Tetragonal HgPb4Se4Te from first principles

HgPb4Se4Te was derived from MgPb4Se4Te (I4mm; itself made from PbSe by substitution) by replacing Mg by Hg.

Method
The geometry is from r2SCAN (VASP, 450 eV cutoff) under symmetry constraints. Values from PBEsol (VASP) and the machine-learned potential PET-OMat-S follow a separate relaxation.

Computing times, on virtual CPUs of a shared AMD EPYC server
Method | k-points | One run
r2SCAN (VASP) | 7×7×7 | 3.9 min on 6 CPUs
PBEsol (VASP) | 7×7×7 | 3 min on 2 CPUs
SCAN (VASP) | 7×7×7 | 28 min on 1 CPU
HLE17 (VASP) | 7×7×7 | 14 min on 2 CPUs
HSE06 (VASP) | 8×8×8 | 2.4 h on 16 CPUs
PET-OMat-S | n/a | under 1 s on 1 CPU
One run is the wall time to compute the 10-atom cell from scratch, at fixed geometry with those k-points, plus any analysis of its bands, orbitals and charges, which differs between methods. HSE06 (VASP) takes its exact exchange from every second k-point along each axis.

A machine-learned potential finds that this structure, once disturbed, distorts and gains at least 19 meV per atom. The density of states is a broadened average over interpolated bands, and can be 20% or more from the value at the Fermi level itself.

Structure
data_HgPb4Se4Te
_symmetry_space_group_name_H-M 'I4mm'
_symmetry_Int_Tables_number 107
_cell_length_a 4.424
_cell_length_b 4.424
_cell_length_c 30.43
_cell_angle_alpha 90
_cell_angle_beta 90
_cell_angle_gamma 90
loop_
_atom_site_label
_atom_site_fract_x
_atom_site_fract_y
_atom_site_fract_z
Hg1 0 0 0.9964
Se1 0 0 0.9062
Se2 0 0 0.3001
Se3 0 0 0.7021
Se4 0 0 0.4993
Te1 0 0 0.0919
Pb1 0 0 0.4052
Pb2 0 0 0.8003
Pb3 0 0 0.2031
Pb4 0 0 0.5953

Properties
Method | Formation energy (eV/atom) | Volume per atom (Å³) | Density of states at E_F (states/eV per atom)
r2SCAN | −0.500 | 29.78 | 0.06
PBEsol | −0.383 | 28.51 | 0.10
PET-OMat-S | −0.406 | 30.25 | n/a

It has no band gap in r2SCAN. It has none in HSE06 either.

Stability
At 0 K, PET-OMat-S finds it unstable, with imaginary vibration at the zone centre (down to 48i cm⁻¹).